Tetragonal Pb3SnTe4 from first principles

The starting structure is that of PbTe (Fm-3m), with 1/4 of the Pb replaced by Sn in one ordered arrangement.

r2SCAN: meta-GGA DFT (VASP), gave the structure
PBEsol: plane-wave DFT (VASP), relaxed for itself

Computing times, on virtual CPUs of a shared Intel Xeon server
Method | k-points | One run
r2SCAN (VASP) | 6×6×6 | not given
r2SCAN (GPAW) | 6×6×6 | 5.3 min on 8 CPUs
PBEsol (VASP) | 6×6×6 | not given
LAK (VASP) | 6×6×6 | not given
HSE06 (VASP) | 3×3×3 | not given
One run is the wall time to compute the 8-atom cell from scratch, at fixed geometry with those k-points, plus any analysis of its bands, orbitals and charges, which differs between methods. Semilocal runs correct the energies, forces and stresses of HSE06 (VASP) for a coarse k-mesh, and a single run's time leaves them out.

Spin-orbit coupling is left out of the properties listed below, though the crystal holds Pb and Te. The thermal expansion is from quasi-harmonic theory to first order, for the perfect crystal. Against 85 measured crystals, PBEsol's mean coefficient was typically 8% off in insulators and 12% in metals, mostly too low, and one time in ten a quarter off or more. The phonons were computed in supercells, with k-meshes of their own.

The crystal is tetragonal, I4/mmm (No. 139), with a = 6.497 Å, c = 12.997 Å. Its sites are Sn 2a (0, 0, 0); Te 4e (0, 0, 0.2466), 4c (0, 1/2, 0); Pb 4d (0, 1/2, 1/4), 2b (0, 0, 1/2).

Property | r2SCAN | PBEsol
Band gap (eV) | 0.57 | 0.22
Formation energy (eV/atom) | −0.447 | −0.350
Volume per atom (Å³) | 34.29 | 32.89
Mean linear thermal expansion coefficient at 300 K (10⁻⁶/K) | n/a | 18.9

In r2SCAN the gap is direct; the valence edge is mainly Te p and Sn s; the conduction edge is mainly Sn p, Pb p and Te s. The tight-binding model GFN1-xTB disagrees on the volume per atom, giving 28.76 Å³. LAK in the program VASP disagrees on the volume per atom, giving 37.15 Å³.

The measured highest zone-centre phonon is 35.7 cm⁻¹ at 300 K (Yakovlev et al., 2020; on samples of about this composition whose sites are disordered), while r2SCAN gives 101 cm⁻¹.

The polar vibrations of monochalcogenides of Ge, Sn or Pb are sensitive to the pseudopotential, the basis and, with a narrow gap or none, the k-mesh. Under one functional, two programs can differ on them by tens of cm⁻¹, and even on whether the cell is stable, so a difference between methods needn't come from the functional. At 0 K, r2SCAN finds it unstable, with imaginary vibration at the zone centre (down to 47i cm⁻¹), though PBEsol finds no imaginary vibration at the zone centre.